Relaxed structures: HfZrO4

One point defect at a time was put into HfZrO4: O vacancy (next to 2 Hf); Zr vacancy; Hf-on-Zr antisite. The perfect cell has 24 atoms. Its lattice was held, and the atoms relaxed.

A neutral Hf-on-Zr antisite in HfZrO4 (P-4m2), 24-atom cell, relaxed in PBEsol (VASP):
{"group": "I-4m2", "cell": {"a": 7.138, "c": 10.308}, "sites": [["Hf", "2c", 0, 0.5, 0.25], ["Hf", "8g", 0.2498, 0.2498, 0], ["O", "8i", 0, 0.248, 0.5998], ["O", "8i", 0, 0.2503, 0.1002], ["O", "8i", 0, 0.2506, 0.8522], ["O", "8i", 0, 0.2521, 0.3511], ["Zr", "2d", 0, 0.5, 0.75], ["Zr", "4e", 0, 0, 0.2506]]}
